Computed properties of Sr2LuAsO6 (Fm-3m)

Sr2LuAsO6 was modelled from Ba2LuBiO6 (R-3) by replacing Bi by As, then replacing Ba by Sr.

Method
Structure relaxed by r2SCAN in our DFT code. Also run on that structure: the hybrid HSE06 (our DFT code). Relaxed separately: PBEsol (VASP) and the machine-learned potential MACE-MPA-0.

Computing times, on virtual CPUs of a shared Intel Xeon server
Method | k-points | One run
r2SCAN (our DFT code) | 6×6×6 | 37 s on 1 CPU
PBEsol (VASP) | 6×6×6 | not given
mBEEF (VASP) | 6×6×6 | not given
r2SCAN (our DFT code, second run) | 6×6×6 | 64 s on 1 CPU
HSE06 (our DFT code) | 3×3×3 | 42 s on 1 CPU
DSH (VASP) | 3×3×3 | not given
HSE06+BSE (VASP) | 5×5×5 | not given
MACE-MPA-0 | n/a | 1.5 s on 1 CPU
One run is the wall time to compute the 10-atom cell from scratch, at fixed geometry with those k-points, plus any analysis of its bands, orbitals and charges, which differs between methods. One run of DSH (VASP) leaves out the run for its permittivity. The time of a method with +BSE in its name includes its semilocal bands and screening, but not the run whose gap it borrows.

Properties
Property | r2SCAN | HSE06 | PBEsol | MACE-MPA-0
Band gap (eV) | 4.44 | 5.55 | 3.52 | n/a
Formation energy (eV/atom) | −2.859 | n/a | −2.722 | −2.807
Volume per atom (Å³) | 12.64 | n/a | 12.66 | 12.90
Mean static permittivity | 23.8 | n/a | 28.2 | n/a
Bulk modulus (GPa) | n/a | n/a | 161 | 146
Harmonic-mean electron mass (m_e) | 0.385 | n/a | 0.361 | n/a
Mean electronic permittivity | 3.87 | n/a | 4.24 | n/a
Shear modulus (GPa) | n/a | n/a | 91 | 87
Debye temperature from elasticity (K) | n/a | n/a | 518 | 507

In r2SCAN the gap is direct; the valence edge is mainly O p; the conduction edge is mainly As s, O s and O p. BLYP in our DFT code disagrees on the mean static permittivity, giving 37.6. The hybrid DSH in the program VASP disagrees on the band gap, giving 7.05 eV. Excitons were added by the Bethe-Salpeter equation (HSE06+BSE, in VASP), on PBEsol bands moved rigidly to the gap of HSE06. The equation's k-mesh and limited bands can put its refractive index 5% off, or 10% near the absorption edge. HSE06's gap is often 1 to 3 eV too narrow in a wide-gap crystal, and about 1 eV in a thin film, which puts the excitons too low by as much, and an index up to 15% too high. In HSE06+BSE, the mean refractive index at 589 nm is 2.05.

Stability
At 0 K, r2SCAN finds it unstable, with imaginary vibration at the zone centre (down to 102i cm⁻¹).

Structure
Cubic, Fm-3m (No. 225), with a = 7.967 Å
O 24e (0, 0, 0.270)
Sr 8c (1/4, 1/4, 1/4)
Lu 4a (0, 0, 0)
As 4b (0, 0, 1/2)

Lu has 6 O at 2.15 Å; As has 6 O at 1.83 Å.